Relaxed structures: GaAl3N4

Films of GaAl3N4 with (11-20) faces were cut to different thicknesses. Each has the bulk's composition, and bare surfaces. The in-plane lattice was held at the bulk's, and all atoms relaxed.

The (11-20) surface of GaAl3N4 (P3m1), 4.7 Å film, relaxed in PBEsol (Quantum ESPRESSO):
24
Lattice="10.0886 0 0 0 5.4231 0 0 0 16.1298" pbc="T T F"
N 3.214 4.558 6.434
N 0.595 2.698 6.503
N 5.718 2.69 6.517
N 8.202 4.532 6.515
Ga 2.427 2.887 6.629
Al 7.494 2.874 6.673
Al 4.992 4.338 6.665
Al 9.981 4.36 6.67
Ga 2.572 0.008 8.065
Al 7.596 0.011 8.065
Al 0.02 1.791 8.065
N 3.205 1.818 8.065
Al 5.112 1.789 8.065
N 8.2 1.804 8.065
N 0.602 5.418 8.065
N 5.683 5.41 8.065
Ga 2.427 2.887 9.501
Al 7.494 2.874 9.457
Al 4.992 4.338 9.465
Al 9.981 4.36 9.46
N 0.595 2.698 9.626
N 5.718 2.69 9.613
N 8.202 4.532 9.615
N 3.214 4.558 9.696

The (11-20) surface of GaAl3N4 (P3m1), 6.3 Å film, relaxed in PBEsol (Quantum ESPRESSO):
32
Lattice="10.0886 0 0 0 5.4231 0 0 0 17.6947" pbc="T T F"
N 3.213 4.547 6.427
N 0.6 2.71 6.518
N 5.717 2.708 6.53
N 8.203 4.521 6.523
Ga 2.426 2.886 6.671
Al 7.484 2.88 6.723
Al 4.981 4.34 6.712
Al 9.972 4.355 6.713
Ga 2.543 0.014 7.98
Al 7.582 0.017 8.006
Al 0 1.787 8.012
Al 5.095 1.782 8.004
N 3.197 1.817 8.054
N 8.186 1.808 8.071
N 0.584 5.417 8.064
N 5.68 5.41 8.064
N 0.584 2.706 9.631
N 5.68 2.699 9.63
N 3.197 4.528 9.641
N 8.186 4.52 9.623
Ga 2.543 2.726 9.715
Al 7.582 2.729 9.689
Al 0 4.499 9.683
Al 5.095 4.493 9.691
Ga 2.426 0.175 11.024
Al 7.484 0.169 10.971
Al 4.981 1.628 10.982
Al 9.972 1.644 10.982
N 8.203 1.809 11.172
N 0.6 5.422 11.177
N 5.717 5.419 11.164
N 3.213 1.835 11.268

The (11-20) surface of GaAl3N4 (P3m1), 7.8 Å film, relaxed in PBEsol (Quantum ESPRESSO):
40
Lattice="10.0886 0 0 0 5.4231 0 0 0 19.2596" pbc="T T F"
N 3.211 4.551 6.418
N 0.595 2.712 6.517
N 5.714 2.708 6.532
N 8.199 4.522 6.528
Ga 2.422 2.89 6.646
Al 7.482 2.878 6.713
Al 4.98 4.343 6.699
Al 9.968 4.359 6.705
Ga 2.546 0.005 7.995
Al 7.581 0.009 8.028
N 3.195 1.811 8.032
Al 5.095 1.792 8.024
Al 10.087 1.794 8.028
N 0.584 0.001 8.06
N 8.185 1.8 8.064
N 5.677 5.418 8.059
N 0.557 2.693 9.63
Ga 2.525 2.715 9.63
N 5.67 2.685 9.63
Al 7.578 2.717 9.63
N 3.182 4.537 9.63
Al 5.088 4.501 9.63
N 8.162 4.534 9.63
Al 10.074 4.51 9.63
N 0.584 0.001 11.2
Al 7.581 0.009 11.232
N 3.195 1.811 11.228
Al 5.095 1.792 11.236
N 8.185 1.8 11.196
Al 10.087 1.794 11.232
N 5.677 5.418 11.201
Ga 2.546 0.005 11.264
Al 7.482 2.878 12.546
Ga 2.422 2.89 12.614
Al 4.98 4.343 12.561
Al 9.968 4.359 12.555
N 0.595 2.712 12.742
N 5.714 2.708 12.727
N 8.199 4.522 12.731
N 3.211 4.551 12.841
